Relaxed structures: HfZrCr4

One point defect at a time was put into HfZrCr4: Hf vacancy; Cr-on-Hf antisite; Zr-on-Hf antisite. The perfect cell has 24 atoms. Its lattice was held, and the atoms relaxed.

HfZrCr4 (F-43m), relaxed in r2SCAN (our DFT code):
{"group": "F-43m", "cell": {"a": 7.082}, "sites": [["Cr", "16e", 0.125, 0.125, 0.375], ["Hf", "4a", 0, 0, 0], ["Zr", "4d", 0.25, 0.25, 0.75]]}

HfZrCr4 (F-43m), relaxed in PBEsol (our DFT code):
{"group": "F-43m", "cell": {"a": 7.028}, "sites": [["Cr", "16e", 0.125, 0.125, 0.375], ["Hf", "4a", 0, 0, 0], ["Zr", "4d", 0.25, 0.25, 0.75]]}

HfZrCr4 (F-43m), relaxed in r2SCAN-L (VASP):
{"group": "F-43m", "cell": {"a": 7.074}, "sites": [["Cr", "16e", 0.1251, 0.1251, 0.3749], ["Hf", "4a", 0, 0, 0], ["Zr", "4d", 0.25, 0.25, 0.75]]}

A neutral Hf vacancy in HfZrCr4 (F-43m), 24-atom cell, relaxed in r2SCAN (our DFT code):
{"group": "P-43m", "cell": {"a": 7.082}, "sites": [["Cr", "4e", 0.3769, 0.3769, 0.3769], ["Cr", "12i", 0.1291, 0.1291, 0.3801], ["Hf", "3c", 0, 0.5, 0.5], ["Zr", "4e", 0.2374, 0.2374, 0.7626]]}

A neutral Hf vacancy in HfZrCr4 (F-43m), 24-atom cell, relaxed in PBEsol (our DFT code):
{"group": "P-43m", "cell": {"a": 7.028}, "sites": [["Cr", "4e", 0.3768, 0.3768, 0.3768], ["Cr", "12i", 0.1283, 0.1283, 0.3787], ["Hf", "3c", 0, 0.5, 0.5], ["Zr", "4e", 0.2383, 0.2383, 0.7617]]}

A neutral Hf vacancy in HfZrCr4 (F-43m), 24-atom cell, relaxed in r2SCAN-L (VASP):
{"group": "P-43m", "cell": {"a": 7.074}, "sites": [["Cr", "4e", 0.377, 0.377, 0.377], ["Cr", "12i", 0.1289, 0.1289, 0.3794], ["Hf", "3c", 0, 0.5, 0.5], ["Zr", "4e", 0.2379, 0.2379, 0.7621]]}

A neutral Cr-on-Hf antisite in HfZrCr4 (F-43m), 24-atom cell, spin-polarized, relaxed in r2SCAN (our DFT code):
{"group": "P-43m", "cell": {"a": 7.082}, "sites": [["Cr", "1a", 0, 0, 0], ["Cr", "4e", 0.3742, 0.3742, 0.3742], ["Cr", "12i", 0.1245, 0.1245, 0.3746], ["Hf", "3c", 0, 0.5, 0.5], ["Zr", "4e", 0.2465, 0.2465, 0.7535]]}

A neutral Cr-on-Hf antisite in HfZrCr4 (F-43m), 24-atom cell, spin-polarized, relaxed in PBEsol (our DFT code):
{"group": "P-43m", "cell": {"a": 7.028}, "sites": [["Cr", "1a", 0, 0, 0], ["Cr", "4e", 0.3738, 0.3738, 0.3738], ["Cr", "12i", 0.1234, 0.1234, 0.3724], ["Hf", "3c", 0, 0.5, 0.5], ["Zr", "4e", 0.2464, 0.2464, 0.7536]]}

A neutral Zr-on-Hf antisite in HfZrCr4 (F-43m), 24-atom cell, relaxed in r2SCAN (our DFT code):
{"group": "P-43m", "cell": {"a": 7.082}, "sites": [["Cr", "4e", 0.3753, 0.3753, 0.3753], ["Cr", "12i", 0.1256, 0.1256, 0.3758], ["Hf", "3c", 0, 0.5, 0.5], ["Zr", "1a", 0, 0, 0], ["Zr", "4e", 0.25, 0.25, 0.75]]}

A neutral Zr-on-Hf antisite in HfZrCr4 (F-43m), 24-atom cell, relaxed in PBEsol (our DFT code):
{"group": "P-43m", "cell": {"a": 7.028}, "sites": [["Cr", "4e", 0.3753, 0.3753, 0.3753], ["Cr", "12i", 0.1256, 0.1256, 0.3758], ["Hf", "3c", 0, 0.5, 0.5], ["Zr", "1a", 0, 0, 0], ["Zr", "4e", 0.2499, 0.2499, 0.7501]]}

A neutral Zr-on-Hf antisite in HfZrCr4 (F-43m), 24-atom cell, relaxed in r2SCAN-L (VASP):
{"group": "P-43m", "cell": {"a": 7.074}, "sites": [["Cr", "4e", 0.3753, 0.3753, 0.3753], ["Cr", "12i", 0.1257, 0.1257, 0.3759], ["Hf", "3c", 0, 0.5, 0.5], ["Zr", "1a", 0, 0, 0], ["Zr", "4e", 0.25, 0.25, 0.75]]}
